Crystal record: SiC3O8 (C2)

This crystal was derived from SiO2 (P41212) by replacing 75% of the Si by C in an ordered pattern.

PBEsol: plane-wave DFT, gave the structure
MACE-MPA-0: machine-learned potential, relaxed for itself
r2SCAN: meta-GGA DFT, relaxed for itself

Computing times, on virtual CPUs of a shared Intel Xeon (Granite Rapids) server
Method | k-points | One run
PBEsol | 5×5×4 | 31 s on 1 CPU
r2SCAN | 5×5×4 | 33 s on 1 CPU
MACE-MPA-0 | n/a | under 1 s on 1 CPU
One run is the wall time to compute the 12-atom cell from scratch, at fixed geometry with those k-points, plus any analysis of its bands, orbitals and charges, which differs between methods.

The formation energy's elemental references include diamond-cubic C. In PBEsol, the conduction edge lies off the points of symmetry and was only roughly located, which at times puts the electron mass 10% or more off.

The crystal is monoclinic (C2). Its primitive cell in extended XYZ format, in Å:
12
Lattice="4.1835 -0.0087 -0.0084 -0.0087 4.1835 0.0084 -0.0117 0.0117 5.9206" pbc="T T T"
O 3.53 3.2 1.807
O 0.585 0.947 4.493
O 3.188 3.542 4.113
O 1.102 2.86 0.42
O 0.936 0.596 1.428
O 1.445 2.998 2.738
O 2.848 1.114 5.501
O 2.986 1.456 3.183
C 2.865 2.877 2.96
C 3.429 0.788 4.297
C 0.776 3.441 1.624
Si 1.294 1.294 0

At 0 K, PBEsol finds no imaginary vibration at the zone centre. Its PBEsol energy of mixing from SiO2 and CO2 in the P41212 structure is +31 meV/atom.

Band gap (eV): PBEsol gives 6.64, r2SCAN gives 7.53
Formation energy (eV/atom): PBEsol gives −1.406, MACE-MPA-0 gives −1.467, r2SCAN gives −1.407
Volume per atom (Å³): PBEsol gives 8.63, MACE-MPA-0 gives 9.14, r2SCAN gives 8.60
Bulk modulus (GPa): PBEsol gives 89, MACE-MPA-0 gives 79
Harmonic-mean electron mass (m_e): PBEsol gives 2.664, r2SCAN gives 3.260

In PBEsol the gap is indirect; the valence edge is mainly O p.